Relaxed structures: LiPSe2

Biaxial strain was applied to LiPSe2 in the (100) plane. Positive strain is tensile. Indices refer to the conventional cell of the ordered crystal (Cc). The atoms and the rest of the lattice relaxed, so that the only stress is the imposed one.

LiPSe2 (Cc), +0.8% biaxial strain in the (100) plane, relaxed in PBE (VASP):
{"group": "Cc", "cell": {"a": 12.31, "b": 5.614, "c": 5.579, "beta": 112.29}, "sites": [["Li", "4a", 0.0018, 0.2757, 0.4948], ["P", "4a", 0.2107, 0.2072, 0.153], ["Se", "4a", 0.0149, 0.2319, 0.0134], ["Se", "4a", 0.2541, 0.1978, 0.7735]]}

LiPSe2 (Cc), +1.6% biaxial strain in the (100) plane, relaxed in PBE (VASP):
{"group": "Cc", "cell": {"a": 12.292, "b": 5.658, "c": 5.623, "beta": 112.42}, "sites": [["Li", "4a", 0.0023, 0.2767, 0.4941], ["P", "4a", 0.2106, 0.2063, 0.1521], ["Se", "4a", 0.0145, 0.2316, 0.0132], ["Se", "4a", 0.254, 0.1948, 0.7753]]}

LiPSe2 (Cc), +2.4% biaxial strain in the (100) plane, relaxed in PBE (VASP):
{"group": "Cc", "cell": {"a": 12.268, "b": 5.703, "c": 5.667, "beta": 112.54}, "sites": [["Li", "4a", 0.0027, 0.2786, 0.4932], ["P", "4a", 0.2107, 0.2049, 0.1513], ["Se", "4a", 0.0142, 0.2309, 0.0134], ["Se", "4a", 0.2539, 0.1926, 0.7768]]}

LiPSe2 (Cc), +2.4% biaxial strain in the (100) plane, other dimensions held, relaxed in PBE (VASP):
{"group": "Cc", "cell": {"a": 12.373, "b": 5.703, "c": 5.668, "beta": 112.66}, "sites": [["Li", "4a", 0.0027, 0.2782, 0.4931], ["P", "4a", 0.2102, 0.2052, 0.1513], ["Se", "4a", 0.0151, 0.2311, 0.0126], ["Se", "4a", 0.2534, 0.1918, 0.7777]]}
